Relaxed structures: Mo4S4SeTe3

Shear strain was applied to Mo4S4SeTe3 between [11-20] and [1-100]. The strain is the decrease of the right angle between them, in hundredths of a radian. Indices refer to the conventional cell of the ordered crystal (P3m1). Only the atoms relaxed in the strained cells.

Mo4S4SeTe3 (P3m1), +1.5% shear strain between [11-20] and [1-100], relaxed in PBE+D3(BJ) (GPAW):
12
Lattice="1.6637 2.857 0 1.621 -2.8323 0 0 0 -25.5068" pbc="T T T"
S 1.642 -0.936 -23.813
Mo 0.002 0 -22.287
S 1.642 -0.936 -20.766
Se 3.278 0.025 -17.823
Mo 1.634 -0.936 -16.138
S 3.278 0.025 -14.63
Te 1.642 -0.936 -11.612
Mo 3.284 0.025 -9.712
Te 1.642 -0.936 -7.818
Te 3.278 0.025 -4.592
Mo 1.635 -0.936 -2.669
S 3.278 0.025 -1.181

Mo4S4SeTe3 (P3m1), +3% shear strain between [11-20] and [1-100], relaxed in PBE+D3(BJ) (GPAW):
12
Lattice="1.685 2.8693 0 1.5997 -2.82 0 0 0 -25.5068" pbc="T T T"
S 1.642 -0.924 -23.811
Mo 0.005 0 -22.286
S 1.642 -0.924 -20.766
Se 3.271 0.05 -17.823
Mo 1.625 -0.923 -16.138
S 3.27 0.05 -14.631
Te 1.642 -0.924 -11.613
Mo 3.284 0.049 -9.713
Te 1.642 -0.924 -7.819
Te 3.272 0.049 -4.591
Mo 1.627 -0.924 -2.668
S 3.27 0.049 -1.181

Mo4S4SeTe3 (P3m1), +4.5% shear strain between [11-20] and [1-100], relaxed in PBE+D3(BJ) (GPAW):
12
Lattice="1.7064 2.8816 0 1.5784 -2.8077 0 0 0 -25.5068" pbc="T T T"
S 1.646 -0.914 -23.809
Mo 0.011 -0.002 -22.285
S 1.646 -0.914 -20.766
Se 3.262 0.075 -17.824
Mo 1.614 -0.911 -16.139
S 3.261 0.075 -14.632
Te 1.641 -0.911 -11.617
Mo 3.282 0.074 -9.715
Te 1.642 -0.911 -7.82
Te 3.265 0.075 -4.589
Mo 1.619 -0.911 -2.666
S 3.263 0.075 -1.179
